Relaxed structures: TaPt2Pd

Films of TaPt2Pd were cut with (001) or (100) faces. Each has the bulk's composition, and bare surfaces. Indices refer to the conventional cell of the ordered crystal (Pmmn). The in-plane lattice was held at the bulk's, and all atoms relaxed.

TaPt2Pd (Pmmn), relaxed in r2SCAN+SOC:
{"group": "Pmmn", "origin": 2, "cell": {"a": 4.57, "b": 5.548, "c": 4.861}, "sites": [["Pd", "2b", 0.25, 0.75, 0.1655], ["Pt", "4e", 0.25, 0.0004, 0.6721], ["Ta", "2a", 0.25, 0.25, 0.1637]]}

The (001) surface of TaPt2Pd (Pmmn), 14.5 Å film, relaxed in r2SCAN:
24
Lattice="4.571 0 0 0 5.5522 0 0 0 25.8865" pbc="T T F"
Pt 2.285 1.384 6.566
Pt 2.285 4.168 6.566
Pd 0 2.776 7.149
Ta 0 0 7.365
Ta 2.285 2.776 8.835
Pd 2.285 0 8.964
Pt 0 1.398 9.659
Pt 0 4.154 9.659
Pt 2.285 1.396 11.367
Pt 2.285 4.156 11.367
Ta 0 0 12.144
Pd 0 2.776 12.132
Ta 2.285 2.776 13.742
Pd 2.285 0 13.755
Pt 0 1.38 14.52
Pt 0 4.172 14.52
Pt 2.285 1.378 16.227
Pt 2.285 4.174 16.227
Pd 0 2.776 16.922
Ta 0 0 17.052
Ta 2.285 2.776 18.521
Pd 2.285 0 18.738
Pt 0 1.392 19.32
Pt 0 4.16 19.32

The (001) surface of TaPt2Pd (Pmmn), 14.5 Å film, relaxed in PBEsol:
24
Lattice="4.5415 0 0 0 5.5237 0 0 0 25.8865" pbc="T T F"
Pt 2.271 1.377 6.585
Pt 2.271 4.147 6.585
Pd 0 2.762 7.187
Ta 0 0 7.373
Ta 2.271 2.762 8.848
Pd 2.271 0 8.974
Pt 0 1.387 9.68
Pt 0 4.137 9.68
Pt 2.271 1.39 11.365
Pt 2.271 4.133 11.365
Ta 0 0 12.148
Pd 0 2.762 12.138
Pd 2.271 0 13.749
Ta 2.271 2.762 13.738
Pt 0 1.371 14.522
Pt 0 4.152 14.522
Pt 2.271 1.375 16.206
Pt 2.271 4.149 16.206
Pd 0 2.762 16.912
Ta 0 0 17.038
Ta 2.271 2.762 18.513
Pd 2.271 0 18.699
Pt 0 1.385 19.302
Pt 0 4.139 19.302

The (001) surface of TaPt2Pd (Pmmn), 14.5 Å film, relaxed in r2SCAN+SOC:
24
Lattice="4.5697 0 0 0 5.5484 0 0 0 25.8865" pbc="T T F"
Pt 2.285 1.384 6.571
Pt 2.285 4.164 6.571
Pd 0 2.774 7.15
Ta 0 0 7.363
Ta 2.285 2.774 8.842
Pd 2.285 0 8.964
Pt 0 1.396 9.663
Pt 0 4.152 9.663
Pt 2.285 1.395 11.365
Pt 2.285 4.153 11.365
Ta 0 0 12.144
Pd 0 2.774 12.133
Ta 2.285 2.774 13.742
Pd 2.285 0 13.753
Pt 0 1.379 14.521
Pt 0 4.169 14.521
Pt 2.285 1.378 16.224
Pt 2.285 4.17 16.224
Pd 0 2.774 16.923
Ta 0 0 17.045
Ta 2.285 2.774 18.524
Pd 2.285 0 18.737
Pt 0 1.39 19.316
Pt 0 4.158 19.316

The (100) surface of TaPt2Pd (Pmmn), 13.6 Å film, relaxed in r2SCAN:
24
Lattice="5.5522 0 0 0 4.8644 0 0 0 24.3556" pbc="T T F"
Pd 0 0.875 6.377
Pt 1.364 3.365 6.468
Pt 4.188 3.365 6.468
Ta 2.776 0.842 6.664
Ta 0 4.083 8.672
Pt 1.38 1.584 8.764
Pt 4.172 1.584 8.764
Pd 2.776 4.065 8.782
Ta 2.776 0.797 11.043
Pt 1.385 3.257 11.023
Pt 4.167 3.257 11.023
Pd 0 0.785 11.05
Pt 1.391 1.608 13.333
Pt 4.161 1.608 13.333
Ta 0 4.068 13.312
Pd 2.776 4.079 13.305
Pd 0 0.8 15.573
Pt 1.396 3.281 15.591
Pt 4.156 3.281 15.591
Ta 2.776 0.781 15.683
Ta 0 4.023 17.691
Pt 1.412 1.499 17.888
Pt 4.141 1.499 17.888
Pd 2.776 3.99 17.978

The (100) surface of TaPt2Pd (Pmmn), 13.6 Å film, relaxed in PBEsol:
24
Lattice="5.5237 0 0 0 4.8464 0 0 0 24.3556" pbc="T T F"
Pd 0 0.848 6.438
Pt 1.357 3.326 6.515
Pt 4.167 3.326 6.515
Ta 2.762 0.822 6.678
Ta 0 4.066 8.708
Pt 1.374 1.583 8.785
Pt 4.15 1.583 8.785
Pd 2.762 4.05 8.801
Ta 2.762 0.79 11.049
Pt 1.38 3.241 11.032
Pt 4.144 3.241 11.032
Pd 0 0.785 11.052
Pt 1.382 1.606 13.324
Pt 4.142 1.606 13.324
Ta 0 4.056 13.307
Pd 2.762 4.062 13.304
Pd 0 0.796 15.555
Ta 2.762 0.78 15.648
Pt 1.388 3.264 15.57
Pt 4.136 3.264 15.57
Ta 0 4.025 17.677
Pt 1.405 1.52 17.84
Pt 4.119 1.52 17.84
Pd 2.762 3.998 17.917

The (100) surface of TaPt2Pd (Pmmn), 13.6 Å film, relaxed in r2SCAN+SOC:
24
Lattice="5.5484 0 0 0 4.8607 0 0 0 24.3556" pbc="T T F"
Pd 0 0.864 6.382
Pt 1.363 3.352 6.472
Pt 4.186 3.352 6.472
Ta 2.774 0.84 6.66
Ta 0 4.079 8.679
Pt 1.379 1.584 8.764
Pt 4.169 1.584 8.764
Pd 2.774 4.06 8.78
Pd 0 0.787 11.049
Ta 2.774 0.798 11.042
Pt 1.384 3.254 11.024
Pt 4.164 3.254 11.024
Pt 1.39 1.606 13.332
Pt 4.158 1.606 13.332
Ta 0 4.063 13.313
Pd 2.774 4.074 13.306
Pd 0 0.801 15.576
Pt 1.395 3.276 15.591
Pt 4.153 3.276 15.591
Ta 2.774 0.782 15.676
Ta 0 4.021 17.696
Pt 1.411 1.509 17.883
Pt 4.137 1.509 17.883
Pd 2.774 3.997 17.974
